Relaxed structures: Mo2SSe3

One point defect at a time was put into Mo2SSe3: Mo vacancy (next to 6 Se); Mo vacancy (next to 3 S and 3 Se); Mo interstitial. The perfect cell has 24 atoms. Its lattice was held, and the atoms relaxed.

A neutral Mo vacancy (next to 6 Se) in Mo2SSe3 (P3m1), 24-atom cell, relaxed in PBE+D3(BJ) (GPAW):
{"group": "P3m1", "cell": {"a": 6.485, "c": 12.543}, "sites": [["Mo", "1b", "1/3", "2/3", 0.2422], ["Mo", "3d", 0.004, 0.502, 0.7531], ["Mo", "3d", 0.3334, 0.1667, 0.2426], ["S", "1a", 0, 0, 0.1217], ["S", "3d", 0.5002, 0.0005, 0.1211], ["Se", "1a", 0, 0, 0.378], ["Se", "1b", "1/3", "2/3", 0.6179], ["Se", "1b", "1/3", "2/3", 0.8886], ["Se", "3d", 0.0001, 0.5, 0.3782], ["Se", "3d", 0.3199, 0.16, 0.8831], ["Se", "3d", 0.3228, 0.1614, 0.6216]]}

A neutral Mo interstitial in Mo2SSe3 (P3m1), 24-atom cell, relaxed in PBE+D3(BJ) (GPAW):
{"group": "P3m1", "cell": {"a": 6.485, "c": 12.543}, "sites": [["Mo", "1a", 0, 0, 0.2389], ["Mo", "1a", 0, 0, 0.4917], ["Mo", "1a", 0, 0, 0.7479], ["Mo", "3d", 0.013, 0.5065, 0.7518], ["Mo", "3d", 0.507, 0.0139, 0.233], ["S", "1c", "2/3", "1/3", 0.1078], ["S", "3d", 0.1647, 0.3294, 0.116], ["Se", "1b", "1/3", "2/3", 0.6125], ["Se", "1b", "1/3", "2/3", 0.8908], ["Se", "1c", "2/3", "1/3", 0.3734], ["Se", "3d", 0.1747, 0.3495, 0.3718], ["Se", "3d", 0.3307, 0.1654, 0.8835], ["Se", "3d", 0.3467, 0.1734, 0.6158]]}
